Trigonal SrGeMoO6 from first principles

The starting structure is that of PbAs2O6 (P-31m), with Pb replaced by Sr and As replaced by equal parts of Ge and Mo in one ordered arrangement.

The geometry is from PBE (GPAW, 800 eV cutoff) under symmetry constraints. Single-point runs followed with the hybrid HSE06@PBE (GPAW). Values from the machine-learned potential PET-OMat-S follow a separate relaxation.

Computing times, on virtual CPUs of a shared server
Method | k-points | One run
PBE (GPAW) | 6×6×5 | 4.2 min on 2 CPUs
HSE06@PBE (GPAW) | 3×3×3 | 2.2 min on 2 CPUs
PET-OMat-S | n/a | under 1 s on 1 CPU
One run is the wall time to compute the 9-atom cell from scratch, at fixed geometry with those k-points, plus any analysis of its bands, orbitals and charges, which differs between methods.

In PBE, the valence edge lies off the points of symmetry and was only roughly located, which at times puts the hole mass 10% or more off.

Trigonal, P312 (No. 149), with a = 5.151 Å, c = 5.405 Å
O 6l (0.3343, 0.0544, 0.300)
Ge 1f (2/3, 1/3, 1/2)
Sr 1c (1/3, 2/3, 0)
Mo 1b (0, 0, 1/2)

Sr has 6 O at 2.57 Å; Ge has 6 O at 1.92 Å; Mo has 6 O at 1.93 Å.

At 0 K, PBE finds it unstable, with imaginary vibration at the zone centre (down to 44i cm⁻¹).

Property | Method and value
Band gap (eV) | PBE gives 1.88, HSE06@PBE gives 3.67
Formation energy (eV/atom) | PBE gives −2.130
Volume per atom (Å³) | PBE gives 13.80, PET-OMat-S gives 13.84
Bulk modulus (GPa) | PBE gives 96, PET-OMat-S gives 98
Harmonic-mean electron mass (m_e) | PBE gives 0.808
Harmonic-mean hole mass (m_e) | PBE gives 2.55
Shear modulus (GPa) | PBE gives 39, PET-OMat-S gives 42
Debye temperature from elasticity (K) | PBE gives 399, PET-OMat-S gives 413
Highest TO phonon at Γ (cm⁻¹) | PBE gives 732, PET-OMat-S gives 730

In PBE the gap is indirect; the valence edge is mainly O p; the conduction edge is mainly Mo d.